Computed properties of TaV5W6 (Immm)

The starting structure is a calculated one from the Alexandria database (agm006133974).

We optimised the atoms and lattice with plane-wave r2SCAN in our DFT code, keeping the symmetry. We then ran the hybrid HSE06 (our DFT code) on the result. For comparison we relaxed it with PBEsol (our DFT code) and the machine-learned potential SevenNet-l3i5.

Computing times, on virtual CPUs of a shared AMD EPYC server
Method | k-points | One run
r2SCAN (our DFT code) | 8×8×8 | 84 s on 2 CPUs
r2SCAN (VASP) | 8×8×8 | not given
PBEsol (our DFT code) | 8×8×8 | 1.9 min on 1 CPU
TM (VASP) | 8×8×8 | not given
r2SCAN+SOC (our DFT code) | 8×8×8 | 5.3 min on 4 CPUs
r2SCAN-L (VASP) | 8×8×8 | not given
HSE06 (our DFT code) | 8×8×8 | 1.9 min on 16 CPUs
SevenNet-l3i5 | n/a | under 1 s on 1 CPU
PBEsol+DMFT (w2dynamics) | 8×8×8 | not given
One run is the wall time to compute the 12-atom cell from scratch, at fixed geometry with those k-points, plus any analysis of its bands, orbitals and charges, which differs between methods. DMFT's k-points and times are for primitive cells, which can have fewer atoms, and one run covers its bands and all the iterations of its loop.

HSE06 tends to make a metal's bands too wide and its moments too large, so a GGA is often nearer to measurement. The density of states is a broadened average over interpolated bands, and can be 20% or more from the value at the Fermi level itself.

Orthorhombic, Immm (No. 71), with a = 4.388 Å, b = 6.196 Å, c = 13.100 Å
V 2d (0, 1/2, 0), 4i (0, 0, 0.3328), 4j (1/2, 0, 0.1676)
Ta 2a (0, 0, 0)
W 4h (0, 0.243, 1/2), 8l (0, 0.254, 0.1696)

Property | r2SCAN | HSE06 | PBEsol | SevenNet-l3i5
Formation energy (eV/atom) | −0.060 | n/a | −0.064 | −0.151
Volume per atom (Å³) | 14.84 | n/a | 14.59 | 15.06
Bulk modulus (GPa) | n/a | n/a | 262 | 265
Density of states within 0.4 eV of E_F (states/eV per atom) | 0.84 | 0.72 | 0.83 | n/a
Shear modulus (GPa) | n/a | n/a | 74 | 62
Debye temperature from elasticity (K) | n/a | n/a | 310 | 286
Highest phonon at Γ (cm⁻¹) | n/a | n/a | 306 | 260

It has no band gap in r2SCAN, and the states at the Fermi level are mainly V d and W d. It has none in HSE06 either. Dynamical mean-field theory (PBEsol+DMFT in w2dynamics; U = 4.9 eV and J = 0.64 eV on V d) describes the paramagnet at 600 K. Such results depend on U and J. The paramagnet is a Fermi liquid. It has a mass enhancement of 1.1 and no large unscreened d moment.

At 0 K, PBEsol finds no imaginary vibration at the zone centre.